Relaxed structures: Si3C4

Shear strain was applied to Si3C4 between [100] and [010]. The strain is the decrease of the right angle between them, in hundredths of a radian. Only the atoms relaxed in the strained cells.

Si3C4 (C2/m), relaxed in HSE06 (VASP):
{"group": "C2/m", "cell": {"a": 13.182, "b": 3.001, "c": 7.579, "beta": 112.81}, "sites": [["C", "4i", 0.0006, 0, 0.6054], ["C", "4i", 0.0587, 0.5, 0.0858], ["C", "4i", 0.2199, 0.5, 0.7216], ["C", "4i", 0.2202, 0.5, 0.5157], ["Si", "4i", 0.0684, 0.5, 0.3427], ["Si", "4i", 0.1413, 0, 0.0749], ["Si", "4i", 0.1493, 0, 0.7709]]}

Si3C4 (C2/m), +1.5% shear strain between [100] and [010], relaxed in HSE06 (VASP):
{"group": "P-1", "cell": {"a": 3.001, "b": 6.738, "c": 7.578, "alpha": 112.2, "beta": 90.33, "gamma": 102.01}, "sites": [["C", "2i", 0.0004, 0.9988, 0.3946], ["C", "2i", 0.2821, 0.5602, 0.2784], ["C", "2i", 0.2835, 0.5597, 0.4843], ["C", "2i", 0.4399, 0.8827, 0.9142], ["Si", "2i", 0.1399, 0.2826, 0.0749], ["Si", "2i", 0.15, 0.2987, 0.7709], ["Si", "2i", 0.4328, 0.8633, 0.6573]]}

Si3C4 (C2/m), +1.5% shear strain between [100] and [010], relaxed in PBEsol (GPAW):
{"group": "P-1", "cell": {"a": 3.01, "b": 6.759, "c": 7.601, "alpha": 112.19, "beta": 90.33, "gamma": 102.0}, "sites": [["C", "2i", 0.0002, 0.9989, 0.3954], ["C", "2i", 0.2824, 0.5602, 0.2801], ["C", "2i", 0.2842, 0.5593, 0.4844], ["C", "2i", 0.4407, 0.8837, 0.9152], ["Si", "2i", 0.1399, 0.2833, 0.075], ["Si", "2i", 0.1502, 0.2992, 0.7713], ["Si", "2i", 0.433, 0.863, 0.6577]]}

Si3C4 (C2/m), +1.5% shear strain between [100] and [010], relaxed in r2SCAN (VASP):
{"group": "P-1", "cell": {"a": 3.015, "b": 6.757, "c": 7.598, "alpha": 112.17, "beta": 90.33, "gamma": 102.03}, "sites": [["C", "2i", 0, 0.9986, 0.3937], ["C", "2i", 0.2832, 0.5604, 0.2773], ["C", "2i", 0.2865, 0.5611, 0.4842], ["C", "2i", 0.4396, 0.8816, 0.9137], ["Si", "2i", 0.1399, 0.2824, 0.0746], ["Si", "2i", 0.149, 0.2986, 0.7714], ["Si", "2i", 0.4333, 0.8636, 0.6574]]}

Si3C4 (C2/m), +3% shear strain between [100] and [010], relaxed in HSE06 (VASP):
{"group": "P-1", "cell": {"a": 3.001, "b": 6.717, "c": 7.578, "alpha": 112.2, "beta": 90.67, "gamma": 101.19}, "sites": [["C", "2i", 0.0014, 0.9987, 0.3946], ["C", "2i", 0.2842, 0.5601, 0.2784], ["C", "2i", 0.2872, 0.5599, 0.4843], ["C", "2i", 0.4386, 0.8827, 0.9142], ["Si", "2i", 0.1385, 0.2826, 0.0748], ["Si", "2i", 0.1507, 0.2986, 0.7709], ["Si", "2i", 0.434, 0.8633, 0.6573]]}

Si3C4 (C2/m), +3% shear strain between [100] and [010], relaxed in PBEsol (GPAW):
{"group": "P-1", "cell": {"a": 3.01, "b": 6.738, "c": 7.602, "alpha": 112.18, "beta": 90.67, "gamma": 101.18}, "sites": [["C", "2i", 0.0011, 0.9988, 0.3954], ["C", "2i", 0.2848, 0.5601, 0.28], ["C", "2i", 0.2889, 0.5595, 0.4843], ["C", "2i", 0.4396, 0.8838, 0.9152], ["Si", "2i", 0.138, 0.2832, 0.0749], ["Si", "2i", 0.1508, 0.2992, 0.7713], ["Si", "2i", 0.4345, 0.8631, 0.6578]]}

Si3C4 (C2/m), +3% shear strain between [100] and [010], relaxed in r2SCAN (VASP):
{"group": "P-1", "cell": {"a": 3.016, "b": 6.735, "c": 7.598, "alpha": 112.16, "beta": 90.67, "gamma": 101.21}, "sites": [["C", "2i", 0.0007, 0.9986, 0.3937], ["C", "2i", 0.2863, 0.5604, 0.2772], ["C", "2i", 0.2927, 0.5614, 0.4841], ["C", "2i", 0.4384, 0.8817, 0.9137], ["Si", "2i", 0.1385, 0.2825, 0.0747], ["Si", "2i", 0.1488, 0.2985, 0.7714], ["Si", "2i", 0.4348, 0.8637, 0.6574]]}

Si3C4 (C2/m), +4.5% shear strain between [100] and [010], relaxed in HSE06 (VASP):
{"group": "P-1", "cell": {"a": 3.002, "b": 6.695, "c": 7.579, "alpha": 112.2, "beta": 91.0, "gamma": 100.36}, "sites": [["C", "2i", 0.0023, 0.9986, 0.3946], ["C", "2i", 0.2861, 0.56, 0.2783], ["C", "2i", 0.2907, 0.5602, 0.4842], ["C", "2i", 0.4373, 0.8828, 0.9142], ["Si", "2i", 0.137, 0.2826, 0.0748], ["Si", "2i", 0.1514, 0.2986, 0.771], ["Si", "2i", 0.4352, 0.8634, 0.6574]]}

Si3C4 (C2/m), +4.5% shear strain between [100] and [010], relaxed in PBEsol (GPAW):
{"group": "P-1", "cell": {"a": 3.01, "b": 6.717, "c": 7.602, "alpha": 112.18, "beta": 91.0, "gamma": 100.36}, "sites": [["C", "2i", 0.0016, 0.9987, 0.3954], ["C", "2i", 0.2869, 0.5601, 0.2799], ["C", "2i", 0.2937, 0.5599, 0.4842], ["C", "2i", 0.4386, 0.8839, 0.9152], ["Si", "2i", 0.1361, 0.2833, 0.0748], ["Si", "2i", 0.1515, 0.299, 0.7713], ["Si", "2i", 0.4363, 0.8631, 0.6578]]}

Si3C4 (C2/m), +4.5% shear strain between [100] and [010], relaxed in r2SCAN (VASP):
{"group": "P-1", "cell": {"a": 3.016, "b": 6.714, "c": 7.598, "alpha": 112.16, "beta": 91.0, "gamma": 100.39}, "sites": [["C", "2i", 0.0013, 0.9984, 0.3937], ["C", "2i", 0.2893, 0.5603, 0.2771], ["C", "2i", 0.299, 0.5619, 0.484], ["C", "2i", 0.4373, 0.8818, 0.9136], ["Si", "2i", 0.1371, 0.2824, 0.0747], ["Si", "2i", 0.1485, 0.2985, 0.7715], ["Si", "2i", 0.4364, 0.8638, 0.6575]]}
